Relaxed structures: Fe6AlGaSi4

A uniaxial stress strained Fe6AlGaSi4 along [001]. Positive strain is tensile. The atoms and the rest of the lattice relaxed, so that the only stress is the imposed one.

Fe6AlGaSi4 (I4/mmm), relaxed in AM05 (VASP):
{"group": "I4/mmm", "cell": {"a": 3.892, "c": 16.714}, "sites": [["Al", "2a", 0, 0, 0], ["Fe", "4d", 0, 0.5, 0.25], ["Fe", "8g", 0, 0.5, 0.0905], ["Ga", "2b", 0, 0, 0.5], ["Si", "4e", 0, 0, 0.1669], ["Si", "4e", 0, 0, 0.3323]]}

Fe6AlGaSi4 (I4/mmm), relaxed in HSEsol (our DFT code):
{"group": "I4/mmm", "cell": {"a": 3.85, "c": 16.505}, "sites": [["Al", "2a", 0, 0, 0], ["Fe", "4d", 0, 0.5, 0.25], ["Fe", "8g", 0, 0.5, 0.0907], ["Ga", "2b", 0, 0, 0.5], ["Si", "4e", 0, 0, 0.1666], ["Si", "4e", 0, 0, 0.3329]]}

Fe6AlGaSi4 (I4/mmm), -1.5% uniaxial strain along [001], relaxed in r2SCAN (our DFT code):
{"group": "I4/mmm", "cell": {"a": 3.91, "c": 16.471}, "sites": [["Al", "2a", 0, 0, 0], ["Fe", "4d", 0, 0.5, 0.25], ["Fe", "8g", 0, 0.5, 0.0901], ["Ga", "2b", 0, 0, 0.5], ["Si", "4e", 0, 0, 0.1666], ["Si", "4e", 0, 0, 0.3326]]}

Fe6AlGaSi4 (I4/mmm), -1.5% uniaxial strain along [001], relaxed in PBEsol (our DFT code):
{"group": "I4/mmm", "cell": {"a": 3.912, "c": 16.481}, "sites": [["Al", "2a", 0, 0, 0], ["Fe", "4d", 0, 0.5, 0.25], ["Fe", "8g", 0, 0.5, 0.0902], ["Ga", "2b", 0, 0, 0.5], ["Si", "4e", 0, 0, 0.1665], ["Si", "4e", 0, 0, 0.3326]]}

Fe6AlGaSi4 (I4/mmm), -1.5% uniaxial strain along [001], relaxed in HSEsol (our DFT code):
{"group": "I4/mmm", "cell": {"a": 3.863, "c": 16.256}, "sites": [["Al", "2a", 0, 0, 0], ["Fe", "4d", 0, 0.5, 0.25], ["Fe", "8g", 0, 0.5, 0.0902], ["Ga", "2b", 0, 0, 0.5], ["Si", "4e", 0, 0, 0.1664], ["Si", "4e", 0, 0, 0.3331]]}

Fe6AlGaSi4 (I4/mmm), +1.5% uniaxial strain along [001], relaxed in r2SCAN (our DFT code):
{"group": "I4/mmm", "cell": {"a": 3.881, "c": 16.972}, "sites": [["Al", "2a", 0, 0, 0], ["Fe", "4d", 0, 0.5, 0.25], ["Fe", "8g", 0, 0.5, 0.0911], ["Ga", "2b", 0, 0, 0.5], ["Si", "4e", 0, 0, 0.1671], ["Si", "4e", 0, 0, 0.3322]]}

Fe6AlGaSi4 (I4/mmm), +1.5% uniaxial strain along [001], relaxed in PBEsol (our DFT code):
{"group": "I4/mmm", "cell": {"a": 3.88, "c": 16.983}, "sites": [["Al", "2a", 0, 0, 0], ["Fe", "4d", 0, 0.5, 0.25], ["Fe", "8g", 0, 0.5, 0.0911], ["Ga", "2b", 0, 0, 0.5], ["Si", "4e", 0, 0, 0.1671], ["Si", "4e", 0, 0, 0.3321]]}

Fe6AlGaSi4 (I4/mmm), +1.5% uniaxial strain along [001], relaxed in HSEsol (our DFT code):
{"group": "I4/mmm", "cell": {"a": 3.837, "c": 16.751}, "sites": [["Al", "2a", 0, 0, 0], ["Fe", "4d", 0, 0.5, 0.25], ["Fe", "8g", 0, 0.5, 0.0912], ["Ga", "2b", 0, 0, 0.5], ["Si", "4e", 0, 0, 0.1668], ["Si", "4e", 0, 0, 0.3328]]}

Fe6AlGaSi4 (I4/mmm), +3% uniaxial strain along [001], relaxed in r2SCAN (our DFT code):
{"group": "I4/mmm", "cell": {"a": 3.866, "c": 17.223}, "sites": [["Al", "2a", 0, 0, 0], ["Fe", "4d", 0, 0.5, 0.25], ["Fe", "8g", 0, 0.5, 0.0916], ["Ga", "2b", 0, 0, 0.5], ["Si", "4e", 0, 0, 0.1674], ["Si", "4e", 0, 0, 0.3319]]}

Fe6AlGaSi4 (I4/mmm), +3% uniaxial strain along [001], relaxed in PBEsol (our DFT code):
{"group": "I4/mmm", "cell": {"a": 3.865, "c": 17.234}, "sites": [["Al", "2a", 0, 0, 0], ["Fe", "4d", 0, 0.5, 0.25], ["Fe", "8g", 0, 0.5, 0.0917], ["Ga", "2b", 0, 0, 0.5], ["Si", "4e", 0, 0, 0.1674], ["Si", "4e", 0, 0, 0.3317]]}

Fe6AlGaSi4 (I4/mmm), +3% uniaxial strain along [001], relaxed in AM05 (VASP):
{"group": "I4/mmm", "cell": {"a": 3.861, "c": 17.215}, "sites": [["Al", "2a", 0, 0, 0], ["Fe", "4d", 0, 0.5, 0.25], ["Fe", "8g", 0, 0.5, 0.0915], ["Ga", "2b", 0, 0, 0.5], ["Si", "4e", 0, 0, 0.1676], ["Si", "4e", 0, 0, 0.3317]]}

Fe6AlGaSi4 (I4/mmm), +3% uniaxial strain along [001], relaxed in HSEsol (our DFT code):
{"group": "I4/mmm", "cell": {"a": 3.826, "c": 16.998}, "sites": [["Al", "2a", 0, 0, 0], ["Fe", "4d", 0, 0.5, 0.25], ["Fe", "8g", 0, 0.5, 0.0918], ["Ga", "2b", 0, 0, 0.5], ["Si", "4e", 0, 0, 0.167], ["Si", "4e", 0, 0, 0.3326]]}

Fe6AlGaSi4 (I4/mmm), +3% uniaxial strain along [001], relaxed in HSE06 (our DFT code):
{"group": "I4/mmm", "cell": {"a": 3.852, "c": 17.127}, "sites": [["Al", "2a", 0, 0, 0], ["Fe", "4d", 0, 0.5, 0.25], ["Fe", "8g", 0, 0.5, 0.0921], ["Ga", "2b", 0, 0, 0.5], ["Si", "4e", 0, 0, 0.167], ["Si", "4e", 0, 0, 0.3325]]}

Fe6AlGaSi4 (I4/mmm), +3% uniaxial strain along [001], other dimensions held, relaxed in r2SCAN (our DFT code):
{"group": "I4/mmm", "cell": {"a": 3.895, "c": 17.223}, "sites": [["Al", "2a", 0, 0, 0], ["Fe", "4d", 0, 0.5, 0.25], ["Fe", "8g", 0, 0.5, 0.0917], ["Ga", "2b", 0, 0, 0.5], ["Si", "4e", 0, 0, 0.1673], ["Si", "4e", 0, 0, 0.3319]]}

Fe6AlGaSi4 (I4/mmm), +3% uniaxial strain along [001], other dimensions held, relaxed in PBEsol (our DFT code):
{"group": "I4/mmm", "cell": {"a": 3.896, "c": 17.234}, "sites": [["Al", "2a", 0, 0, 0], ["Fe", "4d", 0, 0.5, 0.25], ["Fe", "8g", 0, 0.5, 0.0918], ["Ga", "2b", 0, 0, 0.5], ["Si", "4e", 0, 0, 0.1673], ["Si", "4e", 0, 0, 0.3318]]}

Fe6AlGaSi4 (I4/mmm), +3% uniaxial strain along [001], other dimensions held, relaxed in HSEsol (our DFT code):
{"group": "I4/mmm", "cell": {"a": 3.85, "c": 16.998}, "sites": [["Al", "2a", 0, 0, 0], ["Fe", "4d", 0, 0.5, 0.25], ["Fe", "8g", 0, 0.5, 0.0919], ["Ga", "2b", 0, 0, 0.5], ["Si", "4e", 0, 0, 0.1669], ["Si", "4e", 0, 0, 0.3326]]}
